Relaxed structures: Sc2CoIn

In Sc2CoIn, every In atom was replaced by Al, Ga, Sn or Pb. Each began in the structure of Sc2CoIn, and the atoms and the lattice relaxed within its symmetry.

Sc2CoIn (P4/mmm), spin-polarized, relaxed in LDA (our DFT code) (doubtful):
{"group": "P4/mmm", "cell": {"a": 3.052, "c": 7.517}, "sites": [["Co", "1c", 0.5, 0.5, 0], ["In", "1d", 0.5, 0.5, 0.5], ["Sc", "2g", 0, 0, 0.1995]]}

Sc2CoAl (P4/mmm), spin-polarized, relaxed in LDA (our DFT code):
{"group": "P4/mmm", "cell": {"a": 3.124, "c": 6.628}, "sites": [["Al", "1d", 0.5, 0.5, 0.5], ["Co", "1c", 0.5, 0.5, 0], ["Sc", "2g", 0, 0, 0.2198]]}

Sc2CoAl (P4/mmm), spin-polarized, relaxed in r2SCAN (our DFT code):
{"group": "P4/mmm", "cell": {"a": 3.23, "c": 6.772}, "sites": [["Al", "1d", 0.5, 0.5, 0.5], ["Co", "1c", 0.5, 0.5, 0], ["Sc", "2g", 0, 0, 0.2231]]}

Sc2CoSn (P4/mmm), spin-polarized, relaxed in LDA (our DFT code):
{"group": "P4/mmm", "cell": {"a": 3.07, "c": 7.468}, "sites": [["Co", "1c", 0.5, 0.5, 0], ["Sc", "2g", 0, 0, 0.201], ["Sn", "1d", 0.5, 0.5, 0.5]]}

Sc2CoSn (P4/mmm), spin-polarized, relaxed in r2SCAN (our DFT code) (doubtful):
{"group": "P4/mmm", "cell": {"a": 3.364, "c": 6.794}, "sites": [["Co", "1c", 0.5, 0.5, 0], ["Sc", "2g", 0, 0, 0.2189], ["Sn", "1d", 0.5, 0.5, 0.5]]}

Sc2CoPb (P4/mmm), spin-polarized, relaxed in LDA (our DFT code):
{"group": "P4/mmm", "cell": {"a": 3.102, "c": 7.689}, "sites": [["Co", "1c", 0.5, 0.5, 0], ["Pb", "1d", 0.5, 0.5, 0.5], ["Sc", "2g", 0, 0, 0.1928]]}

Sc2CoPb (P4/mmm), spin-polarized, relaxed in r2SCAN (our DFT code) (doubtful):
{"group": "P4/mmm", "cell": {"a": 3.387, "c": 6.976}, "sites": [["Co", "1c", 0.5, 0.5, 0], ["Pb", "1d", 0.5, 0.5, 0.5], ["Sc", "2g", 0, 0, 0.2125]]}

Sc2CoAl (P4/mmm), held on the lattice of Sc2CoIn, spin-polarized, relaxed in PBEsol (VASP):
{"group": "P4/mmm", "cell": {"a": 3.153, "c": 7.345}, "sites": [["Al", "1d", 0.5, 0.5, 0.5], ["Co", "1c", 0.5, 0.5, 0], ["Sc", "2g", 0, 0, 0.2124]]}

Sc2CoAl (P4/mmm), held on the lattice of Sc2CoIn, spin-polarized, relaxed in LDA (our DFT code):
{"group": "P4/mmm", "cell": {"a": 3.051, "c": 7.52}, "sites": [["Al", "1d", 0.5, 0.5, 0.5], ["Co", "1c", 0.5, 0.5, 0], ["Sc", "2g", 0, 0, 0.2066]]}

Sc2CoAl (P4/mmm), held on the lattice of Sc2CoIn, spin-polarized, relaxed in r2SCAN (our DFT code):
{"group": "P4/mmm", "cell": {"a": 3.278, "c": 7.105}, "sites": [["Al", "1d", 0.5, 0.5, 0.5], ["Co", "1c", 0.5, 0.5, 0], ["Sc", "2g", 0, 0, 0.2199]]}
